Trigonal BaFe2SnO6 from first principles

This crystal was built from BaAl2ZrO6 (R32; itself made from LaAlO3 by substitution) by replacing Zr by Sn, then replacing Al by Fe.

Method
The geometry is from PBEsol (VASP, 520 eV cutoff) under symmetry constraints. Values from the machine-learned potential PET-OMat-S follow a separate relaxation.

Computing times, on virtual CPUs of a shared server
Method | k-points | One run
PBEsol (VASP) | 7×7×7 | 4.8 min on 2 CPUs
PET-OMat-S | n/a | under 1 s on 1 CPU
One run is the wall time to compute the 10-atom cell from scratch, at fixed geometry with those k-points, plus any analysis of its bands, orbitals and charges, which differs between methods.

A machine-learned potential finds that this structure, once disturbed, distorts and gains at least 86 meV per atom. The density of states is a broadened average over interpolated bands, and can be 20% or more from the value at the Fermi level itself. PBEsol often misses the gap of magnetic compounds like this one. Bulk BaFe2SnO6 was computed with parallel spins. At its relaxed geometry under PBEsol, the lower of two antiparallel starts ends about 95 meV per magnetic atom higher, and no other order was tried.

Structure
data_BaFe2SnO6
_symmetry_space_group_name_H-M 'R32'
_symmetry_Int_Tables_number 155
_cell_length_a 5.416
_cell_length_b 5.416
_cell_length_c 13.33
_cell_angle_alpha 90
_cell_angle_beta 90
_cell_angle_gamma 120
loop_
_atom_site_label
_atom_site_fract_x
_atom_site_fract_y
_atom_site_fract_z
O1 0 0.4712 0
O2 0 0.5876 0.5
Fe1 0 0 0.2521
Sn1 0 0 0.5
Ba1 0 0 0

Properties
Formation energy (eV/atom): PBEsol gives −1.619
Spin moment per atom (μB): PBEsol gives 0.62
Volume per atom (Å³): PBEsol gives 11.29, PET-OMat-S gives 12.78
Density of states at E_F (states/eV per atom): PBEsol gives 0.43

It has no band gap in PBEsol, and the states at the Fermi level are mainly Fe d and O p.

Stability
At 0 K, PET-OMat-S finds it unstable, with imaginary vibration at the zone centre (down to 195i cm⁻¹).